Relaxed structures: Ba3Zn2As4

Films of Ba3Zn2As4 with (010) faces were cut to different thicknesses. Each has the bulk's composition, and bare surfaces. The in-plane lattice was held at the bulk's, and all atoms relaxed.

Ba3Zn2As4 (C2/m), relaxed in PBE (GPAW):
{"group": "C2/m", "cell": {"a": 17.024, "b": 4.523, "c": 7.296, "beta": 113.09}, "sites": [["As", "4i", 0.0106, 0.5, 0.6803], ["As", "4i", 0.2058, 0, 0.1629], ["Ba", "2a", 0, 0, 0], ["Ba", "4i", 0.1444, 0, 0.5872], ["Zn", "4i", 0.1703, 0.5, 0.9615]]}

The (010) surface of Ba3Zn2As4 (C2/m), 4.5 Å film, relaxed in PBE (GPAW):
18
Lattice="15.6728 0.0004 0 -0.2893 7.2906 0 0 0 15.2615" pbc="T T F"
Ba 7.692 3.645 6.239
Ba 10.423 0.637 6.395
As 4.361 3.322 6.422
As 11.022 3.969 6.422
Ba 4.96 6.654 6.395
Zn 2.432 1.76 6.994
Zn 12.951 5.531 6.994
As 0.04 2.448 7.17
As 15.344 4.843 7.17
As 7.652 1.197 8.092
As 7.732 6.094 8.092
Zn 5.259 1.885 8.268
Zn 10.124 5.406 8.268
As 3.33 0.324 8.84
As 12.053 6.967 8.84
Ba 12.941 3.009 8.866
Ba 2.442 4.282 8.866
Ba 0 0 9.022

The (010) surface of Ba3Zn2As4 (C2/m), 6.8 Å film, relaxed in PBE (GPAW):
27
Lattice="15.6728 0.0004 0 -0.2893 7.2906 0 0 0 17.523" pbc="T T F"
As 4.545 3.283 6.4
Ba 7.692 3.645 6.416
As 10.838 4.008 6.4
Ba 10.153 0.125 6.637
Ba 5.23 7.166 6.637
Zn 2.521 2.015 6.84
As 0.069 2.491 6.779
As 15.314 4.8 6.779
Zn 12.862 5.276 6.84
Ba 0 0 8.762
As 3.267 0.449 8.762
As 7.685 1.446 8.762
Zn 5.256 2.617 8.762
Ba 13.063 2.777 8.762
Ba 2.32 4.514 8.762
Zn 10.127 4.674 8.762
As 7.698 5.845 8.762
As 12.116 6.842 8.762
Zn 2.521 2.015 10.683
As 0.069 2.491 10.744
As 15.314 4.8 10.744
Zn 12.862 5.276 10.683
Ba 10.153 0.125 10.886
Ba 5.23 7.166 10.886
As 4.545 3.283 11.123
Ba 7.692 3.645 11.107
As 10.838 4.008 11.123

The (010) surface of Ba3Zn2As4 (C2/m), 9.0 Å film, relaxed in PBE (GPAW):
36
Lattice="15.6728 0.0004 0 -0.2893 7.2906 0 0 0 19.7845" pbc="T T F"
As 4.514 3.249 6.446
Ba 7.692 3.645 6.439
As 10.87 4.042 6.446
Ba 10.388 0.315 6.583
As 0.018 2.433 6.617
As 15.365 4.857 6.617
Ba 4.996 6.976 6.583
Zn 2.422 1.984 6.709
Zn 12.961 5.307 6.709
As 7.575 1.227 8.482
As 7.808 6.064 8.482
Ba 0 0 8.664
Zn 5.022 2.263 8.714
Zn 10.362 5.028 8.714
As 3.193 0.358 8.756
As 12.191 6.933 8.756
Ba 13.357 3.102 8.913
Ba 2.026 4.189 8.913
Ba 10.007 0.544 10.872
Ba 5.376 6.747 10.872
As 4.499 3.288 11.028
As 10.885 4.003 11.028
Zn 2.67 1.383 11.071
Ba 7.692 3.645 11.121
Zn 12.714 5.908 11.071
As 0.117 2.419 11.302
As 15.267 4.872 11.302
Zn 5.269 1.662 13.075
Zn 10.114 5.629 13.075
As 7.674 1.212 13.168
Ba 12.977 3.33 13.201
Ba 2.407 3.96 13.201
As 7.71 6.079 13.168
Ba 0 0 13.346
As 3.178 0.397 13.339
As 12.206 6.894 13.339
